Relaxed structures: HgZn7S6Se2

In HgZn7S6Se2, every Zn atom was replaced by Be, Mg or Cd. Each began in the structure of HgZn7S6Se2, and the atoms and the lattice relaxed within its symmetry.

HgZn7S6Se2 (P3m1), relaxed in r2SCAN (VASP):
{"group": "P3m1", "cell": {"a": 3.894, "c": 25.672}, "sites": [["Hg", "1b", "1/3", "2/3", 0.3754], ["S", "1a", 0, 0, 0.0917], ["S", "1b", "1/3", "2/3", 0.2114], ["S", "1b", "1/3", "2/3", 0.4738], ["S", "1c", "2/3", "1/3", 0.3307], ["S", "1c", "2/3", "1/3", 0.7226], ["S", "1c", "2/3", "1/3", 0.9721], ["Se", "1a", 0, 0, 0.5974], ["Se", "1b", "1/3", "2/3", 0.8467], ["Zn", "1a", 0, 0, 0.0008], ["Zn", "1a", 0, 0, 0.502], ["Zn", "1b", "1/3", "2/3", 0.1205], ["Zn", "1b", "1/3", "2/3", 0.7512], ["Zn", "1c", "2/3", "1/3", 0.2401], ["Zn", "1c", "2/3", "1/3", 0.6322], ["Zn", "1c", "2/3", "1/3", 0.8817]]}

HgZn7S6Se2 (P3m1), relaxed in PBEsol (GPAW):
{"group": "P3m1", "cell": {"a": 3.872, "c": 25.517}, "sites": [["Hg", "1b", "1/3", "2/3", 0.3751], ["S", "1a", 0, 0, 0.092], ["S", "1b", "1/3", "2/3", 0.2116], ["S", "1b", "1/3", "2/3", 0.4734], ["S", "1c", "2/3", "1/3", 0.3307], ["S", "1c", "2/3", "1/3", 0.7227], ["S", "1c", "2/3", "1/3", 0.9724], ["Se", "1a", 0, 0, 0.5971], ["Se", "1b", "1/3", "2/3", 0.8468], ["Zn", "1a", 0, 0, 0.001], ["Zn", "1a", 0, 0, 0.5016], ["Zn", "1b", "1/3", "2/3", 0.1206], ["Zn", "1b", "1/3", "2/3", 0.7513], ["Zn", "1c", "2/3", "1/3", 0.24], ["Zn", "1c", "2/3", "1/3", 0.6321], ["Zn", "1c", "2/3", "1/3", 0.8819]]}

HgZn7S6Se2 (P3m1), relaxed in PBEsol+U (Quantum ESPRESSO):
{"group": "P3m1", "cell": {"a": 3.879, "c": 25.537}, "sites": [["Hg", "1b", "1/3", "2/3", 0.375], ["S", "1a", 0, 0, 0.0923], ["S", "1b", "1/3", "2/3", 0.212], ["S", "1b", "1/3", "2/3", 0.4729], ["S", "1c", "2/3", "1/3", 0.3314], ["S", "1c", "2/3", "1/3", 0.7224], ["S", "1c", "2/3", "1/3", 0.9725], ["Se", "1a", 0, 0, 0.5967], ["Se", "1b", "1/3", "2/3", 0.8468], ["Zn", "1a", 0, 0, 0.0012], ["Zn", "1a", 0, 0, 0.5011], ["Zn", "1b", "1/3", "2/3", 0.121], ["Zn", "1b", "1/3", "2/3", 0.7511], ["Zn", "1c", "2/3", "1/3", 0.2406], ["Zn", "1c", "2/3", "1/3", 0.6317], ["Zn", "1c", "2/3", "1/3", 0.8818]]}

HgZn7S6Se2 (P3m1), relaxed in r2SCAN-L (VASP):
{"group": "P3m1", "cell": {"a": 3.9, "c": 25.729}, "sites": [["Hg", "1b", "1/3", "2/3", 0.3754], ["S", "1a", 0, 0, 0.0917], ["S", "1b", "1/3", "2/3", 0.2111], ["S", "1b", "1/3", "2/3", 0.4742], ["S", "1c", "2/3", "1/3", 0.3299], ["S", "1c", "2/3", "1/3", 0.7228], ["S", "1c", "2/3", "1/3", 0.9723], ["Se", "1a", 0, 0, 0.5975], ["Se", "1b", "1/3", "2/3", 0.8468], ["Zn", "1a", 0, 0, 0.0009], ["Zn", "1a", 0, 0, 0.502], ["Zn", "1b", "1/3", "2/3", 0.1203], ["Zn", "1b", "1/3", "2/3", 0.7513], ["Zn", "1c", "2/3", "1/3", 0.2396], ["Zn", "1c", "2/3", "1/3", 0.6325], ["Zn", "1c", "2/3", "1/3", 0.8819]]}

HgZn7S6Se2 (P3m1), relaxed in SCAN (GPAW):
{"group": "P3m1", "cell": {"a": 3.88, "c": 25.583}, "sites": [["Hg", "1b", "1/3", "2/3", 0.3752], ["S", "1a", 0, 0, 0.0919], ["S", "1b", "1/3", "2/3", 0.2114], ["S", "1b", "1/3", "2/3", 0.4735], ["S", "1c", "2/3", "1/3", 0.3305], ["S", "1c", "2/3", "1/3", 0.7226], ["S", "1c", "2/3", "1/3", 0.9723], ["Se", "1a", 0, 0, 0.5971], ["Se", "1b", "1/3", "2/3", 0.847], ["Zn", "1a", 0, 0, 0.0011], ["Zn", "1a", 0, 0, 0.5017], ["Zn", "1b", "1/3", "2/3", 0.1206], ["Zn", "1b", "1/3", "2/3", 0.7514], ["Zn", "1c", "2/3", "1/3", 0.24], ["Zn", "1c", "2/3", "1/3", 0.632], ["Zn", "1c", "2/3", "1/3", 0.8819]]}

HgZn7S6Se2 (P3m1), relaxed in PBEsol+D3(BJ) (SIESTA):
{"group": "P3m1", "cell": {"a": 3.825, "c": 25.195}, "sites": [["Hg", "1b", "1/3", "2/3", 0.3744], ["S", "1a", 0, 0, 0.0926], ["S", "1b", "1/3", "2/3", 0.2117], ["S", "1b", "1/3", "2/3", 0.4724], ["S", "1c", "2/3", "1/3", 0.3306], ["S", "1c", "2/3", "1/3", 0.7232], ["S", "1c", "2/3", "1/3", 0.9735], ["Se", "1a", 0, 0, 0.5964], ["Se", "1b", "1/3", "2/3", 0.8469], ["Zn", "1a", 0, 0, 0.0015], ["Zn", "1a", 0, 0, 0.5005], ["Zn", "1b", "1/3", "2/3", 0.1207], ["Zn", "1b", "1/3", "2/3", 0.7507], ["Zn", "1c", "2/3", "1/3", 0.2394], ["Zn", "1c", "2/3", "1/3", 0.6328], ["Zn", "1c", "2/3", "1/3", 0.8831]]}

HgBe7S6Se2 (P3m1), relaxed in PBEsol (GPAW):
{"group": "P3m1", "cell": {"a": 3.545, "c": 23.681}, "sites": [["Be", "1a", 0, 0, 0.5104], ["Be", "1a", 0, 0, 0.9983], ["Be", "1b", "1/3", "2/3", 0.1151], ["Be", "1b", "1/3", "2/3", 0.7542], ["Be", "1c", "2/3", "1/3", 0.2314], ["Be", "1c", "2/3", "1/3", 0.638], ["Be", "1c", "2/3", "1/3", 0.882], ["Hg", "1b", "1/3", "2/3", 0.3794], ["S", "1a", 0, 0, 0.0867], ["S", "1b", "1/3", "2/3", 0.2035], ["S", "1b", "1/3", "2/3", 0.4835], ["S", "1c", "2/3", "1/3", 0.3193], ["S", "1c", "2/3", "1/3", 0.7261], ["S", "1c", "2/3", "1/3", 0.97], ["Se", "1a", 0, 0, 0.6043], ["Se", "1b", "1/3", "2/3", 0.8482]]}

HgBe7S6Se2 (P3m1), relaxed in PBEsol+U (Quantum ESPRESSO):
{"group": "P3m1", "cell": {"a": 3.536, "c": 23.623}, "sites": [["Be", "1a", 0, 0, 0.5103], ["Be", "1a", 0, 0, 0.9984], ["Be", "1b", "1/3", "2/3", 0.1151], ["Be", "1b", "1/3", "2/3", 0.7541], ["Be", "1c", "2/3", "1/3", 0.2314], ["Be", "1c", "2/3", "1/3", 0.638], ["Be", "1c", "2/3", "1/3", 0.8821], ["Hg", "1b", "1/3", "2/3", 0.3797], ["S", "1a", 0, 0, 0.0867], ["S", "1b", "1/3", "2/3", 0.2034], ["S", "1b", "1/3", "2/3", 0.4835], ["S", "1c", "2/3", "1/3", 0.3192], ["S", "1c", "2/3", "1/3", 0.726], ["S", "1c", "2/3", "1/3", 0.97], ["Se", "1a", 0, 0, 0.6043], ["Se", "1b", "1/3", "2/3", 0.8482]]}

HgBe7S6Se2 (P3m1), relaxed in r2SCAN-L (VASP):
{"group": "P3m1", "cell": {"a": 3.555, "c": 23.807}, "sites": [["Be", "1a", 0, 0, 0.5117], ["Be", "1a", 0, 0, 0.9982], ["Be", "1b", "1/3", "2/3", 0.1145], ["Be", "1b", "1/3", "2/3", 0.7548], ["Be", "1c", "2/3", "1/3", 0.2303], ["Be", "1c", "2/3", "1/3", 0.6389], ["Be", "1c", "2/3", "1/3", 0.8822], ["Hg", "1b", "1/3", "2/3", 0.3795], ["S", "1a", 0, 0, 0.0859], ["S", "1b", "1/3", "2/3", 0.2022], ["S", "1b", "1/3", "2/3", 0.4847], ["S", "1c", "2/3", "1/3", 0.3177], ["S", "1c", "2/3", "1/3", 0.7265], ["S", "1c", "2/3", "1/3", 0.9696], ["Se", "1a", 0, 0, 0.6053], ["Se", "1b", "1/3", "2/3", 0.8484]]}

HgMg7S6Se2 (P3m1), relaxed in PBEsol (GPAW):
{"group": "P3m1", "cell": {"a": 4.07, "c": 26.537}, "sites": [["Hg", "1b", "1/3", "2/3", 0.3729], ["Mg", "1a", 0, 0, 0.0027], ["Mg", "1a", 0, 0, 0.4959], ["Mg", "1b", "1/3", "2/3", 0.1239], ["Mg", "1b", "1/3", "2/3", 0.7495], ["Mg", "1c", "2/3", "1/3", 0.2449], ["Mg", "1c", "2/3", "1/3", 0.6285], ["Mg", "1c", "2/3", "1/3", 0.8816], ["S", "1a", 0, 0, 0.095], ["S", "1b", "1/3", "2/3", 0.2161], ["S", "1b", "1/3", "2/3", 0.4686], ["S", "1c", "2/3", "1/3", 0.3372], ["S", "1c", "2/3", "1/3", 0.7207], ["S", "1c", "2/3", "1/3", 0.9739], ["Se", "1a", 0, 0, 0.5928], ["Se", "1b", "1/3", "2/3", 0.8462]]}

HgMg7S6Se2 (P3m1), relaxed in PBEsol+U (Quantum ESPRESSO):
{"group": "P3m1", "cell": {"a": 4.068, "c": 26.52}, "sites": [["Hg", "1b", "1/3", "2/3", 0.3729], ["Mg", "1a", 0, 0, 0.0028], ["Mg", "1a", 0, 0, 0.4956], ["Mg", "1b", "1/3", "2/3", 0.124], ["Mg", "1b", "1/3", "2/3", 0.7495], ["Mg", "1c", "2/3", "1/3", 0.245], ["Mg", "1c", "2/3", "1/3", 0.6284], ["Mg", "1c", "2/3", "1/3", 0.8817], ["S", "1a", 0, 0, 0.0951], ["S", "1b", "1/3", "2/3", 0.2163], ["S", "1b", "1/3", "2/3", 0.4684], ["S", "1c", "2/3", "1/3", 0.3374], ["S", "1c", "2/3", "1/3", 0.7206], ["S", "1c", "2/3", "1/3", 0.974], ["Se", "1a", 0, 0, 0.5926], ["Se", "1b", "1/3", "2/3", 0.8462]]}

HgMg7S6Se2 (P3m1), relaxed in r2SCAN-L (VASP):
{"group": "P3m1", "cell": {"a": 4.057, "c": 26.547}, "sites": [["Hg", "1b", "1/3", "2/3", 0.374], ["Mg", "1a", 0, 0, 0.002], ["Mg", "1a", 0, 0, 0.4978], ["Mg", "1b", "1/3", "2/3", 0.1227], ["Mg", "1b", "1/3", "2/3", 0.75], ["Mg", "1c", "2/3", "1/3", 0.2433], ["Mg", "1c", "2/3", "1/3", 0.6296], ["Mg", "1c", "2/3", "1/3", 0.8816], ["S", "1a", 0, 0, 0.0938], ["S", "1b", "1/3", "2/3", 0.2146], ["S", "1b", "1/3", "2/3", 0.4707], ["S", "1c", "2/3", "1/3", 0.335], ["S", "1c", "2/3", "1/3", 0.7213], ["S", "1c", "2/3", "1/3", 0.9733], ["Se", "1a", 0, 0, 0.5943], ["Se", "1b", "1/3", "2/3", 0.8464]]}

HgCd7S6Se2 (P3m1), relaxed in PBEsol (GPAW):
{"group": "P3m1", "cell": {"a": 4.164, "c": 27.223}, "sites": [["Cd", "1a", 0, 0, 0.0034], ["Cd", "1a", 0, 0, 0.4944], ["Cd", "1b", "1/3", "2/3", 0.1255], ["Cd", "1b", "1/3", "2/3", 0.749], ["Cd", "1c", "2/3", "1/3", 0.2474], ["Cd", "1c", "2/3", "1/3", 0.6273], ["Cd", "1c", "2/3", "1/3", 0.8817], ["Hg", "1b", "1/3", "2/3", 0.3716], ["S", "1a", 0, 0, 0.0961], ["S", "1b", "1/3", "2/3", 0.2181], ["S", "1b", "1/3", "2/3", 0.4653], ["S", "1c", "2/3", "1/3", 0.3402], ["S", "1c", "2/3", "1/3", 0.7196], ["S", "1c", "2/3", "1/3", 0.974], ["Se", "1a", 0, 0, 0.5911], ["Se", "1b", "1/3", "2/3", 0.8456]]}

HgCd7S6Se2 (P3m1), relaxed in PBEsol+U (Quantum ESPRESSO):
{"group": "P3m1", "cell": {"a": 4.174, "c": 27.283}, "sites": [["Cd", "1a", 0, 0, 0.0036], ["Cd", "1a", 0, 0, 0.494], ["Cd", "1b", "1/3", "2/3", 0.1258], ["Cd", "1b", "1/3", "2/3", 0.7489], ["Cd", "1c", "2/3", "1/3", 0.2479], ["Cd", "1c", "2/3", "1/3", 0.627], ["Cd", "1c", "2/3", "1/3", 0.8817], ["Hg", "1b", "1/3", "2/3", 0.3714], ["S", "1a", 0, 0, 0.0963], ["S", "1b", "1/3", "2/3", 0.2185], ["S", "1b", "1/3", "2/3", 0.4649], ["S", "1c", "2/3", "1/3", 0.3407], ["S", "1c", "2/3", "1/3", 0.7194], ["S", "1c", "2/3", "1/3", 0.9741], ["Se", "1a", 0, 0, 0.5907], ["Se", "1b", "1/3", "2/3", 0.8455]]}

HgCd7S6Se2 (P3m1), relaxed in r2SCAN-L (VASP):
{"group": "P3m1", "cell": {"a": 4.223, "c": 27.599}, "sites": [["Cd", "1a", 0, 0, 0.0035], ["Cd", "1a", 0, 0, 0.4944], ["Cd", "1b", "1/3", "2/3", 0.1255], ["Cd", "1b", "1/3", "2/3", 0.7489], ["Cd", "1c", "2/3", "1/3", 0.2474], ["Cd", "1c", "2/3", "1/3", 0.6272], ["Cd", "1c", "2/3", "1/3", 0.8817], ["Hg", "1b", "1/3", "2/3", 0.3717], ["S", "1a", 0, 0, 0.0961], ["S", "1b", "1/3", "2/3", 0.2181], ["S", "1b", "1/3", "2/3", 0.4655], ["S", "1c", "2/3", "1/3", 0.3401], ["S", "1c", "2/3", "1/3", 0.7196], ["S", "1c", "2/3", "1/3", 0.9741], ["Se", "1a", 0, 0, 0.591], ["Se", "1b", "1/3", "2/3", 0.8456]]}

HgCd7S6Se2 (P3m1), relaxed in SCAN (GPAW):
{"group": "P3m1", "cell": {"a": 4.189, "c": 27.386}, "sites": [["Cd", "1a", 0, 0, 0.0034], ["Cd", "1a", 0, 0, 0.4943], ["Cd", "1b", "1/3", "2/3", 0.1259], ["Cd", "1b", "1/3", "2/3", 0.7486], ["Cd", "1c", "2/3", "1/3", 0.2481], ["Cd", "1c", "2/3", "1/3", 0.6268], ["Cd", "1c", "2/3", "1/3", 0.8812], ["Hg", "1b", "1/3", "2/3", 0.3718], ["S", "1a", 0, 0, 0.0962], ["S", "1b", "1/3", "2/3", 0.2187], ["S", "1b", "1/3", "2/3", 0.4654], ["S", "1c", "2/3", "1/3", 0.3408], ["S", "1c", "2/3", "1/3", 0.7192], ["S", "1c", "2/3", "1/3", 0.9737], ["Se", "1a", 0, 0, 0.5909], ["Se", "1b", "1/3", "2/3", 0.8452]]}

HgCd7S6Se2 (P3m1), relaxed in PBEsol+D3(BJ) (SIESTA):
{"group": "P3m1", "cell": {"a": 4.118, "c": 26.793}, "sites": [["Cd", "1a", 0, 0, 0.0039], ["Cd", "1a", 0, 0, 0.493], ["Cd", "1b", "1/3", "2/3", 0.1261], ["Cd", "1b", "1/3", "2/3", 0.7483], ["Cd", "1c", "2/3", "1/3", 0.2479], ["Cd", "1c", "2/3", "1/3", 0.6268], ["Cd", "1c", "2/3", "1/3", 0.8822], ["Hg", "1b", "1/3", "2/3", 0.3704], ["S", "1a", 0, 0, 0.0971], ["S", "1b", "1/3", "2/3", 0.2193], ["S", "1b", "1/3", "2/3", 0.4643], ["S", "1c", "2/3", "1/3", 0.3412], ["S", "1c", "2/3", "1/3", 0.7195], ["S", "1c", "2/3", "1/3", 0.9749], ["Se", "1a", 0, 0, 0.5901], ["Se", "1b", "1/3", "2/3", 0.8454]]}
